Relaxed structures: Ag2V4O11

In Ag2V4O11, one V atom in 8 (site 2 of 2) was replaced by Zr or Ta. All runs used one cell of 34 atoms, in which the atoms and the lattice relaxed.

Ag2V4O11 (P-1), relaxed in HSE06:
{"group": "P-1", "cell": {"a": 3.517, "b": 8.0, "c": 8.047, "alpha": 100.94, "beta": 102.62, "gamma": 102.7}, "sites": [["Ag", "2i", 0.3863, 0.5097, 0.2627], ["O", "1a", 0, 0, 0], ["O", "2i", 0.0445, 0.7295, 0.3594], ["O", "2i", 0.1504, 0.325, 0.9754], ["O", "2i", 0.1841, 0.6899, 0.6786], ["O", "2i", 0.2435, 0.0796, 0.4073], ["O", "2i", 0.4314, 0.0817, 0.7811], ["V", "2i", 0.0096, 0.8672, 0.152], ["V", "2i", 0.2088, 0.8428, 0.5748]]}

Ag2V4O11 (started in P-1), relaxed in PBEsol:
{"group": "C2/m", "cell": {"a": 15.097, "b": 3.542, "c": 9.24, "beta": 126.3}, "sites": [["Ag", "4i", 0.1076, 0, 0.7096], ["O", "2a", 0, 0, 0], ["O", "4i", 0.0026, 0.5, 0.3181], ["O", "4i", 0.1536, 0.5, 0.2161], ["O", "4i", 0.1674, 0, 0.4131], ["O", "4i", 0.1747, 0, 0.0041], ["O", "4i", 0.183, 0.5, 0.6499], ["V", "4i", 0.1364, 0.5, 0.426], ["V", "4i", 0.146, 0, 0.1455]]}

Ag2V4O11 (started in P-1), relaxed in r2SCAN:
{"group": "C2/m", "cell": {"a": 15.277, "b": 3.542, "c": 9.442, "beta": 127.23}, "sites": [["Ag", "4i", 0.1167, 0, 0.725], ["O", "2a", 0, 0, 0], ["O", "4i", 0.0007, 0.5, 0.3124], ["O", "4i", 0.1534, 0.5, 0.2179], ["O", "4i", 0.1653, 0, 0.4092], ["O", "4i", 0.1779, 0, 0.0166], ["O", "4i", 0.1815, 0.5, 0.6419], ["V", "4i", 0.1337, 0.5, 0.4224], ["V", "4i", 0.146, 0, 0.1497]]}

Zr substituting for V (site 2 of 2) in Ag2V4O11 (P-1), 1 in 8, spin-polarized, relaxed in HSE06 (doubtful: the cells may differ in a second way, such as a distortion that only some of them made, so their differences needn't come from the stated change):
34
Lattice="-0.0879 -6.9147 0.0189 8.0235 -1.6258 -0.0433 1.8606 1.7278 7.967" pbc="T T T"
O 2.301 -6.93 0.155
O 2.337 -3.425 0.235
O 7.779 -1.608 0.204
V 1.016 -3.45 1.079
V 1.511 0.022 1.445
O 0.91 -5.156 1.778
Ag 4.303 -1.771 1.794
O 0.932 -1.746 1.832
Ag 4.43 -5.196 1.916
O 6.053 -6.919 2.421
O 6.226 -3.163 2.594
O 2.827 -0.001 2.643
O 3.17 -3.529 2.942
O 7.919 -5.094 3.211
V 7.39 -6.814 3.3
V 7.606 -3.332 3.342
O 8.327 -1.581 3.337
V 2.768 -3.423 4.541
Zr 2.329 0.009 4.677
O 1.784 -1.99 4.754
O 6.864 -6.905 4.903
O 1.963 -4.892 5.009
O 7.108 -3.187 5.052
Ag 5.562 -1.634 5.297
O 4.105 -0.194 5.319
O 4.185 -3.266 5.422
Ag 5.362 -5.27 6.039
O 8.873 -1.599 6.204
O 8.293 -5.072 6.517
V 8.197 -3.374 6.68
V 8.52 0.054 6.992
O 7.004 -3.131 7.693
O 7.104 -0.158 7.72
O 9.637 -3.346 7.905

Zr substituting for V (site 2 of 2) in Ag2V4O11 (P-1), 1 in 8, spin-polarized, relaxed in PBEsol (doubtful: it relaxed to a cell whose proportions differ from the given one's by over 8%):
34
Lattice="0.1131 -7.1475 -0.0199 7.6142 -1.9078 0.1129 1.8649 1.7772 7.5135" pbc="T T T"
O 5.012 -5.496 0.069
O 7.653 -5.512 0.117
O 2.658 -3.648 0.094
O 7.508 -1.857 0.225
V 1.605 -7.175 1.118
V 1.428 -3.608 1.103
O 1.177 -5.363 1.639
O 1.109 -1.793 1.589
Ag 4.304 -1.848 2.194
Ag 4.442 -5.384 2.283
O 5.958 -7.352 2.417
O 2.99 -7.106 2.414
O 5.885 -3.671 2.432
O 2.828 -3.524 2.695
V 7.371 -7.296 3.233
O 7.772 -5.493 3.18
O 7.864 -1.936 3.222
V 7.293 -3.704 3.28
V 2.297 -3.522 4.353
O 1.577 -1.864 4.405
Zr 2.326 0.008 4.392
O 1.805 -5.242 4.503
O 6.737 -0.254 4.922
O 6.627 -3.637 4.95
Ag 5.279 -5.431 5.235
O 3.712 -3.398 5.202
Ag 5.287 -1.873 5.231
O 4.066 -0.166 5.21
O 8.367 -5.466 6.022
O 8.4 -1.928 6.099
V 8.102 -3.707 6.552
V 8.085 -0.105 6.612
O 4.466 -5.369 7.389
O 6.772 -0.117 7.539

Zr substituting for V (site 2 of 2) in Ag2V4O11 (P-1), 1 in 8, spin-polarized, relaxed in r2SCAN:
34
Lattice="-0.0047 -7.0269 0.0012 7.8353 -1.7464 -0.0568 1.7813 1.7541 7.6613" pbc="T T T"
O 7.655 -5.307 0.014
O 2.425 -3.538 0.008
O 7.624 -1.692 0.164
V 1.239 -3.526 1.056
V 1.475 0.007 1.248
O 1.022 -5.255 1.717
O 1.008 -1.771 1.677
Ag 4.301 -1.734 1.931
Ag 4.4 -5.28 2.045
O 5.968 -7.099 2.316
O 6.015 -3.41 2.375
O 2.824 0.012 2.517
O 2.882 -3.529 2.612
V 7.367 -7.021 3.142
O 7.821 -5.263 3.094
V 7.418 -3.5 3.168
O 8.1 -1.743 3.17
V 2.58 -3.48 4.283
Zr 2.28 0.011 4.517
O 1.704 -1.998 4.618
O 6.87 -7.119 4.805
O 1.843 -4.999 4.767
O 6.853 -3.37 4.859
O 4.059 -3.38 5.055
Ag 5.436 -1.709 5.15
O 4.066 -0.152 5.184
Ag 5.396 -5.308 5.59
O 8.607 -1.752 6.005
O 8.001 -5.253 6.293
V 8.015 -3.522 6.532
V 8.18 -0.036 6.674
O 6.785 -3.245 7.522
O 6.822 -0.313 7.5
O 4.202 -5.254 7.631

Ta substituting for V (site 2 of 2) in Ag2V4O11 (P-1), 1 in 8, relaxed in HSE06 (doubtful: the cells may differ in a second way, such as a distortion that only some of them made, so their differences needn't come from the stated change):
34
Lattice="0.0202 -6.9771 -0.0002 8.0579 -1.7656 0.0682 1.9501 1.739 7.9011" pbc="T T T"
O 2.535 -6.986 0.132
O 7.925 -1.832 0.139
O 2.43 -3.419 0.351
V 1.024 -3.467 1.096
V 1.499 0.029 1.329
O 0.965 -5.277 1.639
O 0.975 -1.689 1.766
Ag 4.486 -1.784 1.938
Ag 4.635 -5.304 2.037
O 6.183 -7.094 2.571
O 6.303 -3.407 2.66
O 2.802 0.043 2.679
O 3.35 -3.584 2.975
O 8.2 -5.272 3.075
V 7.574 -6.999 3.389
V 7.705 -3.497 3.384
O 8.32 -1.736 3.451
V 2.791 -3.492 4.512
O 1.913 -1.924 4.64
Ta 2.338 0.003 4.56
O 1.941 -5.056 4.831
O 7.148 -6.89 4.978
O 7.292 -3.586 5.072
O 3.958 -0.02 5.275
O 4.089 -3.414 5.481
Ag 5.539 -5.282 5.818
O 8.976 -1.804 6.14
Ag 5.526 -1.56 6.188
O 8.657 -5.254 6.57
V 8.374 -3.579 6.647
V 8.689 -0.1 6.917
O 7.191 -3.362 7.68
O 7.315 -0.328 7.718
O 9.859 -3.441 7.905

Ta substituting for V (site 2 of 2) in Ag2V4O11 (P-1), 1 in 8, relaxed in PBEsol (doubtful: it relaxed to a cell whose proportions differ from the given one's by over 8%):
34
Lattice="0.0163 -7.1629 -0.0033 7.6093 -1.8081 0.1365 1.9137 1.7898 7.4847" pbc="T T T"
O 7.592 -5.392 0.143
O 2.606 -3.606 0.098
O 7.533 -1.805 0.19
V 1.427 -7.161 1.09
V 1.38 -3.582 1.123
O 1.101 -5.374 1.619
O 1.096 -1.787 1.602
Ag 4.364 -5.366 2.266
Ag 4.334 -1.81 2.251
O 5.868 -7.217 2.464
O 5.849 -3.573 2.462
O 2.85 0.004 2.516
O 2.82 -3.573 2.673
O 7.782 -5.386 3.18
V 7.286 -7.182 3.276
V 7.265 -3.606 3.288
O 7.855 -1.817 3.253
V 2.286 -3.575 4.328
Ta 2.276 -0.001 4.333
O 1.738 -5.315 4.435
O 1.683 -1.845 4.424
O 6.774 -7.186 4.936
O 6.699 -3.603 4.95
O 3.686 -3.554 5.161
O 3.869 -0.023 5.175
Ag 5.264 -5.373 5.301
Ag 5.275 -1.815 5.405
O 8.399 -5.388 6.032
O 8.412 -1.812 6.027
V 8.114 -3.621 6.537
V 8.096 0 6.552
O 4.468 -5.344 7.452
O 6.836 -0.005 7.539
O 6.883 -3.616 7.56

Ta substituting for V (site 2 of 2) in Ag2V4O11 (P-1), 1 in 8, relaxed in r2SCAN:
34
Lattice="0.0031 -7.1623 -0.0018 7.694 -1.7937 0.049 1.8517 1.7914 7.5355" pbc="T T T"
O 7.671 -5.371 0.052
O 7.601 -1.795 0.12
O 2.603 -3.599 0.164
V 1.418 -7.154 1.133
V 1.336 -3.579 1.137
O 1.066 -5.376 1.633
O 1.077 -1.781 1.624
Ag 4.341 -5.351 2.135
Ag 4.298 -1.811 2.092
O 5.891 -7.204 2.378
O 5.897 -3.546 2.385
O 2.819 0.009 2.556
O 2.8 -3.585 2.729
O 7.817 -5.369 3.085
V 7.294 -7.164 3.2
V 7.299 -3.585 3.213
O 7.901 -1.797 3.183
V 2.284 -3.577 4.37
Ta 2.256 -0.002 4.376
O 1.712 -5.311 4.502
O 1.667 -1.851 4.462
O 6.797 -7.157 4.844
O 6.751 -3.589 4.868
O 3.673 -3.551 5.208
O 3.841 -0.027 5.207
Ag 5.293 -5.368 5.389
Ag 5.325 -1.798 5.529
O 8.426 -5.368 5.994
O 8.456 -1.802 5.966
V 8.155 -7.153 6.506
V 8.134 -3.613 6.467
O 6.847 -0.013 7.436
O 4.392 -5.341 7.546
O 6.888 -3.595 7.467
